Relaxed structures: Pt2Cu

Films of Pt2Cu with (001) faces were cut to different thicknesses. Each has the bulk's composition, and bare surfaces. The in-plane lattice was held at the bulk's, and all atoms relaxed.

Pt2Cu (I4/mmm), relaxed in r2SCAN (our DFT code):
{"group": "I4/mmm", "cell": {"a": 2.741, "c": 11.23}, "sites": [["Cu", "2a", 0, 0, 0], ["Pt", "4e", 0, 0, 0.3406]]}

Pt2Cu (I4/mmm), relaxed in PBEsol (VASP):
{"group": "I4/mmm", "cell": {"a": 2.725, "c": 11.177}, "sites": [["Cu", "2a", 0, 0, 0], ["Pt", "4e", 0, 0, 0.34]]}

Pt2Cu (I4/mmm), relaxed in LDA+SOC (our DFT code):
{"group": "I4/mmm", "cell": {"a": 2.707, "c": 11.072}, "sites": [["Cu", "2a", 0, 0, 0], ["Pt", "4e", 0, 0, 0.3403]]}

Pt2Cu (I4/mmm), relaxed in r2SCAN+SOC (our DFT code):
{"group": "I4/mmm", "cell": {"a": 2.736, "c": 11.267}, "sites": [["Cu", "2a", 0, 0, 0], ["Pt", "4e", 0, 0, 0.3402]]}

The (001) surface of Pt2Cu (I4/mmm), 5.6 Å film, relaxed in r2SCAN (our DFT code):
3
Lattice="2.7407 0 0 0 2.7407 0 0 0 16.5693" pbc="T T F"
Pt 0 0 6.516
Cu 1.37 1.37 8.285
Pt 0 0 10.053

The (001) surface of Pt2Cu (I4/mmm), 5.6 Å film, relaxed in PBEsol (VASP):
3
Lattice="2.725 0 0 0 2.725 0 0 0 16.5693" pbc="T T F"
Pt 0 0 6.52
Cu 1.363 1.363 8.285
Pt 0 0 10.049

The (001) surface of Pt2Cu (I4/mmm), 5.6 Å film, relaxed in LDA+SOC (our DFT code):
3
Lattice="2.7072 0 0 0 2.7072 0 0 0 16.5693" pbc="T T F"
Pt 0 0 6.549
Cu 1.354 1.354 8.285
Pt 0 0 10.02

The (001) surface of Pt2Cu (I4/mmm), 5.6 Å film, relaxed in r2SCAN+SOC (our DFT code):
3
Lattice="2.7364 0 0 0 2.7364 0 0 0 16.5693" pbc="T T F"
Pt 0 0 6.51
Cu 1.368 1.368 8.285
Pt 0 0 10.059

The (001) surface of Pt2Cu (I4/mmm), 11.2 Å film, relaxed in r2SCAN (our DFT code):
6
Lattice="2.7407 0 0 0 2.7407 0 0 0 22.1509" pbc="T T F"
Pt 0 0 6.499
Cu 1.37 1.37 8.253
Pt 0 0 10.059
Pt 1.37 1.37 12.091
Cu 0 0 13.898
Pt 1.37 1.37 15.652

The (001) surface of Pt2Cu (I4/mmm), 11.2 Å film, relaxed in PBEsol (VASP):
6
Lattice="2.725 0 0 0 2.725 0 0 0 22.1509" pbc="T T F"
Pt 0 0 6.516
Cu 1.363 1.363 8.267
Pt 0 0 10.069
Pt 1.363 1.363 12.082
Cu 0 0 13.884
Pt 1.363 1.363 15.635

The (001) surface of Pt2Cu (I4/mmm), 11.2 Å film, relaxed in LDA+SOC (our DFT code):
6
Lattice="2.7072 0 0 0 2.7072 0 0 0 22.1509" pbc="T T F"
Pt 0 0 6.569
Cu 1.354 1.354 8.296
Pt 0 0 10.075
Pt 1.354 1.354 12.076
Cu 0 0 13.855
Pt 1.354 1.354 15.582

The (001) surface of Pt2Cu (I4/mmm), 11.2 Å film, relaxed in r2SCAN+SOC (our DFT code):
6
Lattice="2.7364 0 0 0 2.7364 0 0 0 22.1509" pbc="T T F"
Pt 0 0 6.481
Cu 1.368 1.368 8.245
Pt 0 0 10.06
Pt 1.368 1.368 12.091
Cu 0 0 13.906
Pt 1.368 1.368 15.67

The (001) surface of Pt2Cu (I4/mmm), 16.7 Å film, relaxed in r2SCAN (our DFT code):
9
Lattice="2.7407 0 0 0 2.7407 0 0 0 27.7325" pbc="T T F"
Pt 0 0 6.482
Cu 1.37 1.37 8.238
Pt 0 0 10.045
Pt 1.37 1.37 12.079
Cu 0 0 13.866
Pt 1.37 1.37 15.654
Pt 0 0 17.687
Cu 1.37 1.37 19.495
Pt 0 0 21.251

The (001) surface of Pt2Cu (I4/mmm), 16.7 Å film, relaxed in PBEsol (VASP):
9
Lattice="2.725 0 0 0 2.725 0 0 0 27.7325" pbc="T T F"
Pt 0 0 6.512
Cu 1.363 1.363 8.265
Pt 0 0 10.069
Pt 1.363 1.363 12.08
Cu 0 0 13.866
Pt 1.363 1.363 15.653
Pt 0 0 17.664
Cu 1.363 1.363 19.468
Pt 0 0 21.22

The (001) surface of Pt2Cu (I4/mmm), 16.7 Å film, relaxed in LDA+SOC (our DFT code):
9
Lattice="2.7072 0 0 0 2.7072 0 0 0 27.7325" pbc="T T F"
Pt 0 0 6.593
Cu 1.354 1.354 8.321
Pt 0 0 10.102
Pt 1.354 1.354 12.102
Cu 0 0 13.866
Pt 1.354 1.354 15.631
Pt 0 0 17.631
Cu 1.354 1.354 19.411
Pt 0 0 21.139

The (001) surface of Pt2Cu (I4/mmm), 16.7 Å film, relaxed in r2SCAN+SOC (our DFT code):
9
Lattice="2.7364 0 0 0 2.7364 0 0 0 27.7325" pbc="T T F"
Pt 0 0 6.457
Cu 1.368 1.368 8.221
Pt 0 0 10.037
Pt 1.368 1.368 12.069
Cu 0 0 13.866
Pt 1.368 1.368 15.663
Pt 0 0 17.695
Cu 1.368 1.368 19.511
Pt 0 0 21.276

The (001) surface of Pt2Cu (I4/mmm), 22.3 Å film, relaxed in r2SCAN (our DFT code):
12
Lattice="2.7407 0 0 0 2.7407 0 0 0 33.3141" pbc="T T F"
Pt 0 0 6.465
Cu 1.37 1.37 8.221
Pt 0 0 10.028
Pt 1.37 1.37 12.062
Cu 0 0 13.851
Pt 1.37 1.37 15.64
Pt 0 0 17.675
Cu 1.37 1.37 19.463
Pt 0 0 21.252
Pt 1.37 1.37 23.286
Cu 0 0 25.093
Pt 1.37 1.37 26.85

The (001) surface of Pt2Cu (I4/mmm), 22.3 Å film, relaxed in PBEsol (VASP):
12
Lattice="2.725 0 0 0 2.725 0 0 0 33.3141" pbc="T T F"
Pt 0 0 6.506
Cu 1.363 1.363 8.259
Pt 0 0 10.062
Pt 1.363 1.363 12.074
Cu 0 0 13.862
Pt 1.363 1.363 15.651
Pt 0 0 17.663
Cu 1.363 1.363 19.452
Pt 0 0 21.24
Pt 1.363 1.363 23.252
Cu 0 0 25.056
Pt 1.363 1.363 26.809

The (001) surface of Pt2Cu (I4/mmm), 22.3 Å film, relaxed in LDA+SOC (our DFT code):
12
Lattice="2.7072 0 0 0 2.7072 0 0 0 33.3141" pbc="T T F"
Pt 0 0 6.616
Cu 1.354 1.354 8.345
Pt 0 0 10.125
Pt 1.354 1.354 12.125
Cu 0 0 13.89
Pt 1.354 1.354 15.657
Pt 0 0 17.658
Cu 1.354 1.354 19.424
Pt 0 0 21.189
Pt 1.354 1.354 23.189
Cu 0 0 24.969
Pt 1.354 1.354 26.698

The (001) surface of Pt2Cu (I4/mmm), 22.3 Å film, relaxed in r2SCAN+SOC (our DFT code):
12
Lattice="2.7364 0 0 0 2.7364 0 0 0 33.3141" pbc="T T F"
Pt 0 0 6.431
Cu 1.368 1.368 8.196
Pt 0 0 10.012
Pt 1.368 1.368 12.044
Cu 0 0 13.842
Pt 1.368 1.368 15.64
Pt 0 0 17.674
Cu 1.368 1.368 19.472
Pt 0 0 21.271
Pt 1.368 1.368 23.303
Cu 0 0 25.119
Pt 1.368 1.368 26.883
